Relaxed structures from a DFT study of interstitial Pt in La2O3 (P-3m1)

They can include metastable forms and reference structures, such as a clean host or a free molecule. Learned potentials proposed many of the starting structures, and made any amorphous part.

A periodic cell (La24O36Pt, charge +2), relaxed in DD-RSH-CAM:
61
Lattice="7.8705 0 -6.1266 -3.9353 6.8161 -6.1266 3.9353 6.8161 6.1266" pbc="T T T"
O 3.906 9.069 -8.312
O 1.891 5.647 -8.222
O 5.842 5.579 -8.218
La 2.045 7.891 -7.718
La 3.883 4.47 -7.637
La 5.765 7.872 -7.529
O 3.844 6.872 -6.185
O 5.883 10.222 -6.168
O 5.91 3.268 -6.073
O -0.087 6.955 -5.671
La 1.946 5.612 -4.694
La 6 5.643 -4.691
La 3.976 2.241 -4.629
La 7.857 2.252 -4.614
La -2.066 5.553 -4.598
La 7.864 9.05 -4.628
La 3.921 9.07 -4.614
La 5.89 12.448 -4.625
O 3.962 4.545 -4.072
O 5.886 7.937 -4.055
O -0.028 4.462 -4.021
O 7.888 4.49 -3.953
O 5.896 1.085 -3.931
O 1.906 7.969 -3.948
O 3.953 11.316 -3.93
O 7.794 11.3 -3.919
O -2.065 7.82 -3.819
Pt -0.074 7.705 -3.738
O 1.97 5.677 -2.297
O 5.971 5.713 -2.306
O 0.006 2.239 -2.185
O 9.883 5.662 -2.192
O 3.937 9.038 -2.211
O 7.88 9.041 -2.2
O -0.053 8.87 -2.095
O 2.001 12.479 -2.145
O 3.954 2.325 -1.922
La 3.977 4.754 -1.776
La 0.008 4.538 -1.582
La 5.93 7.935 -1.57
La 3.905 11.226 -1.557
La 0.003 11.277 -1.602
La 1.879 1.092 -1.543
La 7.908 4.528 -1.546
La 9.849 7.931 -1.538
La 2.022 7.901 -1.443
O 3.967 6.799 -0.149
O 1.901 10.176 -0.074
O 1.878 3.497 -0.017
O 6.046 3.611 -0.035
O 7.86 6.815 0.042
O 5.906 10.158 -0.018
O 0.022 13.58 -0.013
O 0.05 6.681 0.058
La 4.003 2.805 0.65
La 1.926 5.685 1.522
La 6.002 5.722 1.52
La 3.965 9.051 1.517
O 3.985 4.558 2.093
O 1.985 7.947 2.129
O 5.945 7.964 2.215

A periodic cell (La24O36Pt, charge +1, net moment 1 μB), relaxed in DD-RSH-CAM:
61
Lattice="7.8705 0 -6.1266 -3.9353 6.8161 -6.1266 3.9353 6.8161 6.1266" pbc="T T T"
Pt 3.94 6.821 -9.194
O 3.891 8.825 -8.386
O 2.012 5.755 -8.291
O 6.1 5.632 -8.177
La 1.777 8.025 -7.587
La 4.037 4.488 -7.498
La 6.04 7.926 -7.518
O 2.055 3.414 -6.179
O 5.902 3.404 -6.125
O 0 6.819 -6.128
O 5.904 10.226 -6.129
O 4.018 6.792 -5.911
La 7.767 2.334 -4.762
La -1.773 5.609 -4.674
La 5.768 12.525 -4.737
La 3.85 2.315 -4.581
La 2.048 5.734 -4.594
La 5.897 5.723 -4.574
La 3.947 9.05 -4.587
La -0.079 9.089 -4.571
La 7.903 9.161 -4.569
O 5.706 1.182 -4.065
O 0.113 4.508 -3.99
O -2.011 7.875 -3.962
O 1.938 7.997 -3.96
O 3.943 11.344 -3.954
O 7.841 4.501 -3.946
O 3.955 4.559 -3.919
O 5.952 7.997 -3.922
O 7.919 11.631 -3.872
O -0.018 2.261 -2.212
O 9.791 5.638 -2.212
O 2.004 5.734 -2.165
O 5.914 5.684 -2.176
O -0.007 9.109 -2.177
O 7.9 9.137 -2.187
O 1.997 12.455 -2.171
O 3.825 2.313 -2.139
O 3.952 9.089 -2.148
La 7.839 4.476 -1.563
La 9.844 7.912 -1.559
La 4.013 11.362 -1.56
La 1.89 1.088 -1.536
La 0.091 4.503 -1.55
La 3.945 4.586 -1.503
La 1.975 7.978 -1.511
La 5.938 7.955 -1.513
La -0.012 11.402 -1.544
O 5.917 3.378 -0.104
O 7.835 6.679 -0.054
O 3.937 6.818 -0.002
O 0.04 6.96 0.049
O 1.879 3.401 0.052
O 1.956 10.26 0.099
La 1.934 5.682 1.509
La 5.896 5.659 1.506
La 3.931 9.048 1.498
O 3.919 4.546 2.142
O 5.869 7.902 2.163
O 1.958 7.953 2.171
O 3.851 6.845 5.906

A periodic cell (La24O36Pt), relaxed in DD-RSH-CAM:
61
Lattice="7.8705 0 -6.1266 -3.9353 6.8161 -6.1266 3.9353 6.8161 6.1266" pbc="T T T"
O 5.904 5.655 -8.374
O 1.815 5.76 -8.258
O 3.959 9.051 -8.031
La 1.791 8.041 -7.762
La 3.851 4.597 -7.662
La 6.094 7.937 -7.75
O 6.194 10.017 -6.303
O -0.054 7.062 -6.204
O 6.014 3.435 -6.135
O 4.01 6.566 -6.096
O 7.832 0.079 -6.039
O 2.242 3.588 -6.047
La 4.005 8.759 -5.308
O 3.914 11.323 -4.918
La 3.893 2.31 -4.691
La 0.109 9.054 -4.655
La 7.837 9.149 -4.658
La 7.888 2.295 -4.593
La 5.969 5.614 -4.596
La -2.13 5.713 -4.572
La 5.879 12.577 -4.594
La 2.137 5.614 -4.543
O -0.013 4.591 -4.266
O 2.149 7.888 -4.057
O 5.843 7.89 -4.052
O 5.897 1.193 -3.967
O 7.92 4.511 -3.882
O 4.056 4.551 -3.865
O -1.955 7.998 -3.948
O 7.742 11.445 -3.925
Pt 3.925 10.289 -3.169
O -0.047 2.323 -2.297
O 3.805 2.287 -2.307
O 0.151 9.029 -2.275
O 7.867 9.14 -2.256
O 1.973 5.654 -2.21
O 5.978 5.701 -2.104
O 9.852 5.704 -2.12
O 2.021 12.569 -2.119
La 1.902 1.211 -1.573
La -0.011 4.541 -1.575
La 2.02 7.908 -1.591
La 5.976 7.98 -1.594
La 9.804 7.998 -1.56
La 3.971 4.527 -1.49
La 7.918 4.599 -1.455
La 0.04 11.309 -1.531
O 3.956 9.218 -1.444
La 3.901 11.671 -0.894
O 5.6 3.232 -0.156
O 1.853 3.411 -0.054
O 0.034 6.757 -0.115
O 7.889 7.099 -0.125
O 3.906 6.657 0.059
O 1.714 10.398 0.112
La 3.872 9.047 1.431
La 1.985 5.662 1.521
La 5.823 5.698 1.54
O 1.948 7.936 2.101
O 5.825 7.955 2.076
O 3.933 4.527 2.182

A periodic cell (La24O36Pt, charge +3, net moment 1 μB), relaxed in HSE06:
61
Lattice="7.8705 0 -6.1266 -3.9353 6.8161 -6.1266 3.9353 6.8161 6.1266" pbc="T T T"
Pt 3.935 6.834 -9.193
O 3.9 8.741 -8.363
O 2.279 5.911 -8.337
O 5.859 5.748 -8.22
La 4.001 4.446 -7.388
La 6.015 7.987 -7.364
La 1.81 8.078 -7.411
O 2.021 3.487 -6.195
O 5.901 3.425 -6.133
O 0 6.836 -6.134
O 7.869 6.912 -6.112
O 5.904 10.243 -6.135
O 3.979 6.848 -5.855
La 7.803 2.409 -4.874
La -1.807 5.59 -4.853
La 5.785 12.495 -4.897
La 2.037 5.727 -4.552
La 3.955 2.251 -4.538
La 5.879 5.747 -4.536
La -0.147 9.069 -4.524
La 3.926 9.071 -4.542
La 7.903 9.197 -4.535
O 5.946 1.103 -4.044
O 7.845 4.513 -3.952
O 0.035 4.56 -3.978
O 1.89 8.023 -3.953
O 3.951 4.52 -3.927
O -2.28 7.757 -3.925
O 5.955 8.026 -3.919
O 4.006 11.394 -3.941
O 7.905 11.744 -3.9
O -0.022 2.329 -2.21
O 3.902 2.29 -2.155
O 9.788 5.638 -2.218
O -0.075 9.087 -2.192
O 7.896 9.158 -2.182
O 2.047 12.466 -2.184
O 1.969 5.72 -2.139
O 5.914 5.699 -2.148
O 3.93 9.145 -2.122
La 1.896 1.129 -1.585
La 7.834 4.476 -1.599
La -0.018 4.597 -1.594
La 9.855 7.916 -1.602
La 0.017 11.411 -1.599
La 4.08 11.412 -1.607
La 3.93 4.588 -1.495
La 1.956 7.993 -1.501
La 5.921 7.973 -1.5
O 5.966 3.406 -0.084
O 3.935 6.834 -0.008
O 7.869 6.755 -0.02
O 1.915 3.364 0.064
O 1.901 10.261 0.076
La 1.954 5.694 1.488
La 5.912 5.677 1.493
La 3.933 9.079 1.485
O 3.941 4.52 2.111
O 1.951 7.968 2.137
O 5.899 7.951 2.129
O 3.89 6.818 5.845

A periodic cell (La24O36Pt, charge +3, net moment 1 μB), relaxed in DD-RSH-CAM:
61
Lattice="7.8705 0 -6.1266 -3.9353 6.8161 -6.1266 3.9353 6.8161 6.1266" pbc="T T T"
Pt 3.935 6.834 -9.194
O 3.898 8.723 -8.359
O 2.296 5.92 -8.329
O 5.854 5.756 -8.214
La 4.006 4.44 -7.398
La 6.013 7.992 -7.369
La 1.807 8.079 -7.413
O 2.028 3.495 -6.201
O 5.902 3.426 -6.132
O 0 6.833 -6.132
O 7.864 6.933 -6.104
O 5.902 10.242 -6.132
O 3.984 6.851 -5.838
La 7.798 2.413 -4.864
La 5.791 12.491 -4.893
La -1.808 5.589 -4.85
La 2.038 5.725 -4.551
La 3.955 2.256 -4.534
La 5.877 5.753 -4.536
La -0.143 9.07 -4.524
La 3.923 9.073 -4.538
La 7.907 9.18 -4.542
O 5.95 1.096 -4.05
O 0.031 4.56 -3.976
O 3.95 4.522 -3.92
O 7.841 4.512 -3.944
O -2.297 7.749 -3.934
O 1.892 8.019 -3.948
O 5.949 8.027 -3.909
O 4.013 11.399 -3.934
O 7.907 11.76 -3.903
O -0.017 2.329 -2.217
O 3.904 2.291 -2.16
O 9.792 5.64 -2.227
O 5.907 5.702 -2.152
O -0.08 9.085 -2.202
O 7.899 9.156 -2.191
O 2.043 12.465 -2.188
O 1.966 5.72 -2.139
O 3.929 9.145 -2.121
La 1.897 1.127 -1.584
La 7.831 4.49 -1.594
La -0.021 4.594 -1.601
La 9.861 7.914 -1.6
La 0.013 11.41 -1.598
La 4.077 11.413 -1.612
La 3.929 4.59 -1.496
La 1.953 7.996 -1.503
La 5.922 7.974 -1.5
O 5.977 3.402 -0.088
O 7.875 6.735 -0.031
O 3.934 6.834 -0.005
O 1.906 3.358 0.066
O 1.893 10.265 0.078
La 1.948 5.694 1.491
La 5.915 5.671 1.493
La 3.939 9.078 1.486
O 3.94 4.521 2.111
O 5.903 7.947 2.13
O 1.961 7.966 2.143
O 3.886 6.817 5.829

A periodic cell (La24O36Pt, charge +3, atomic moments summing to 1 μB), relaxed in r2SCAN:
61
Lattice="7.8705 0 -6.1266 -3.9353 6.8161 -6.1266 3.9353 6.8161 6.1266" pbc="T T T"
O 3.965 6.863 -12.173
O 1.991 5.687 -8.323
O 3.952 9.051 -8.295
O 5.936 5.691 -8.212
La 3.953 4.545 -7.702
La 1.902 7.971 -7.705
La 5.754 7.957 -7.373
O -0.01 6.866 -6.383
O 5.914 10.159 -6.184
O 5.951 3.38 -6.106
O 1.925 3.489 -6.059
O 3.919 6.824 -6.121
O 7.848 6.781 -5.861
La 2.086 5.691 -4.87
La 0.024 9.203 -4.893
La -2.154 5.602 -4.847
La 3.93 2.295 -4.641
La 7.846 9.024 -4.552
La 5.866 12.513 -4.646
La 7.921 2.205 -4.534
La 5.937 5.675 -4.538
La 3.885 9.104 -4.542
O 5.897 1.155 -3.978
O 1.903 7.96 -4.03
O 7.836 11.338 -3.971
O 3.901 11.387 -3.986
O 7.881 4.479 -3.912
O 3.888 4.597 -3.947
O -0.043 4.907 -3.91
O -1.704 7.757 -3.886
O 5.846 7.959 -3.92
Pt -0.015 6.825 -3.059
O 0.004 2.355 -2.18
O 3.896 2.352 -2.205
O 1.675 5.894 -2.23
O 0.012 8.743 -2.205
O 1.868 12.466 -2.174
O 5.878 5.674 -2.14
O 9.855 5.673 -2.115
O 3.941 9.128 -2.146
O 7.873 9.079 -2.13
La 1.969 1.118 -1.577
La 3.854 4.626 -1.584
La -0.058 11.228 -1.594
La 3.927 11.441 -1.564
La 7.846 4.536 -1.476
La 5.909 7.95 -1.472
La 9.852 7.957 -1.479
La 2.124 8.049 -1.27
La -0.055 4.448 -1.225
O 3.874 6.784 -0.072
O 1.952 3.416 0.003
O 5.826 3.453 -0.011
O 7.855 6.823 0.004
O 1.952 10.232 0.006
La 5.857 5.694 1.488
La 1.933 5.715 1.584
La 3.961 9.239 1.601
O 5.855 7.979 2.123
O 3.898 4.481 2.188
O 2.035 8 2.183

A periodic cell (La24O36Pt, charge +1, atomic moments summing to 1 μB), relaxed in r2SCAN:
61
Lattice="7.8705 0 -6.1266 -3.9353 6.8161 -6.1266 3.9353 6.8161 6.1266" pbc="T T T"
O 3.966 6.817 -12.155
O 1.959 5.711 -8.327
O 3.967 9.046 -8.3
O 5.751 5.529 -8.181
La 3.846 4.486 -7.656
La 1.935 7.976 -7.667
La 5.806 7.892 -7.474
O 0.051 6.875 -6.332
O 5.874 10.159 -6.175
O 5.992 3.308 -6.067
O 1.997 3.47 -6.078
O 3.938 6.812 -6.129
O 7.815 6.76 -5.916
La 2.059 5.741 -4.774
La -2.122 5.552 -4.673
La 0.096 9.193 -4.75
La 7.926 2.209 -4.571
La 3.95 2.299 -4.623
La 5.934 5.657 -4.581
La 7.878 9 -4.605
La 4.023 9.152 -4.593
La 5.871 12.528 -4.634
O 2.12 8.101 -4.084
O 5.913 1.152 -3.953
O -0.037 4.599 -3.969
O 7.776 11.285 -3.989
O 3.908 11.423 -3.96
O 7.885 4.479 -3.921
O 3.901 4.591 -3.946
O -1.762 7.792 -3.864
O 5.906 7.924 -3.922
Pt -0.002 6.822 -3.059
O 1.758 5.848 -2.258
O 0.018 2.268 -2.17
O 3.923 2.34 -2.198
O 5.892 5.666 -2.169
O 0.037 9.033 -2.159
O 7.895 9.03 -2.163
O 1.91 12.495 -2.162
O 9.829 5.673 -2.142
O 4.024 9.166 -2.135
La 3.879 4.611 -1.551
La 2.004 1.129 -1.526
La 7.854 4.522 -1.499
La 5.933 7.925 -1.488
La 9.853 7.938 -1.495
La -0.042 11.302 -1.539
La 3.926 11.452 -1.518
La -0.098 4.442 -1.377
La 2.121 8.085 -1.447
O 5.813 3.517 -0.053
O 3.901 6.821 -0.092
O 1.965 3.41 0.001
O 7.869 6.818 0.001
O 1.964 10.226 0.002
La 1.929 5.69 1.53
La 5.884 5.697 1.501
La 3.974 9.147 1.544
O 5.912 7.963 2.147
O 3.914 4.549 2.174
O 2.021 7.957 2.167

A periodic cell (La24O36Pt, charge +1, atomic moments summing to 1 μB), relaxed in r2SCAN:
61
Lattice="7.8705 0 -6.1266 -3.9353 6.8161 -6.1266 3.9353 6.8161 6.1266" pbc="T T T"
O 1.916 5.677 -8.299
O 5.898 5.697 -8.297
O 4.001 9.07 -8.324
La 2.005 7.971 -7.665
La 5.989 7.969 -7.678
La 3.925 4.571 -7.625
O 4.075 6.842 -6.181
O 5.907 3.408 -6.125
O -0.004 6.814 -6.128
O 5.907 10.226 -6.124
La 0.007 8.979 -4.774
La 3.98 8.952 -4.749
La 7.886 2.247 -4.622
La 3.979 2.281 -4.634
La 1.979 5.572 -4.593
La -2.002 5.664 -4.582
La 5.927 5.687 -4.627
La 7.898 9.118 -4.596
La 5.821 12.48 -4.569
O 2.023 7.745 -4.084
O 5.913 1.119 -3.951
O 4.003 4.535 -3.961
O 7.875 4.532 -3.979
O 5.919 7.966 -3.951
O -0.025 4.551 -3.923
O -1.911 7.96 -3.946
O 3.694 11.263 -3.865
O 7.808 11.382 -3.922
Pt 1.974 10.223 -3.059
O 0.25 9.187 -2.257
O -0.062 2.279 -2.164
O 3.965 2.262 -2.2
O 5.927 5.731 -2.163
O 9.826 5.667 -2.171
O 3.869 9.084 -2.16
O 1.991 5.563 -2.136
O 7.868 9.103 -2.141
O 1.912 12.702 -2.052
La 1.961 1.24 -1.528
La -0.039 4.531 -1.489
La 4.019 4.506 -1.518
La 7.846 4.519 -1.525
La 9.817 7.947 -1.496
La 5.873 8.017 -1.539
La 2.006 7.754 -1.447
La -0.04 11.496 -1.376
La 3.933 11.474 -1.347
O 5.928 3.336 -0.204
O 0.02 6.843 -0.093
O 2.006 3.351 0.047
O 3.938 6.819 0.002
O 5.863 10.281 -0.047
O 7.855 6.788 0.097
O 11.673 6.79 0.058
O 1.946 10.3 0.211
La 1.998 5.617 1.542
La 5.868 5.875 1.452
La 3.856 9.123 1.522
O 5.885 8.067 2.138
O 4 4.546 2.157
O 1.943 7.903 2.166
